Hf2ZrTiCu4Si8 (I4mm)

Hf2ZrTiCu4Si8 was modelled from HfZrCu2Si4 (P4mm; itself made from ZrCuSi2 by substitution) by replacing 50% of the Zr by Ti in an ordered pattern.

Quantum ESPRESSO relaxed the cell in PBE, with GBRV 1.5 ultrasoft PBE pseudopotentials, cutoffs of 45 Ry for the orbitals and 360 Ry for the density, and Gaussian smearing of 0.1 eV. A copy was also relaxed with the machine-learned potential PET-MAD-S 1.6.

Computing times, on virtual CPUs of a shared server
Method | k-points | One run
PBE (Quantum ESPRESSO) | 6×6×6 | 8.6 min on 8 CPUs
r2SCAN (GPAW) | 6×6×6 | not given
PET-MAD-S 1.6 | n/a | under 1 s on 1 CPU
One run is the wall time to compute the 16-atom cell from scratch, at fixed geometry with those k-points, plus any analysis of its bands, orbitals and charges, which differs between methods.

The density of states is a broadened average over interpolated bands, and can be 20% or more from the value at the Fermi level itself. The orbitals' densities at the program's own Fermi level add up to more than the PBE density of states. Two such values in three are over 10% too low, and some by half.

data_Hf2ZrTiCu4Si8
_symmetry_space_group_name_H-M 'I4mm'
_symmetry_Int_Tables_number 107
_cell_length_a 5.197
_cell_length_b 5.197
_cell_length_c 17.814
_cell_angle_alpha 90
_cell_angle_beta 90
_cell_angle_gamma 90
loop_
_atom_site_label
_atom_site_fract_x
_atom_site_fract_y
_atom_site_fract_z
Si1 0 0 0.414
Si2 0 0 0.912
Si3 0 0.5 0.0905
Si4 0.2458 0.2458 0.2475
Cu1 0.2484 0.2484 0.0012
Ti1 0 0 0.134
Zr1 0 0 0.632
Hf1 0 0.5 0.3661

Formation energy (eV/atom): PBE gives −0.468, PET-MAD-S 1.6 gives −0.475
Volume per atom (Å³): PBE gives 15.04, PET-MAD-S 1.6 gives 14.80
Bulk modulus (GPa): PET-MAD-S 1.6 gives 128
Density of states within 0.4 eV of E_F (states/eV per atom): PBE gives 0.36

It has no band gap in PBE.

At 0 K, PET-MAD-S 1.6 finds no imaginary vibration in a supercell of 64 atoms. Its PBE energy of mixing from HfZrCu2Si4 and HfTiCu2Si4 in the P4mm structure is +9 meV/atom.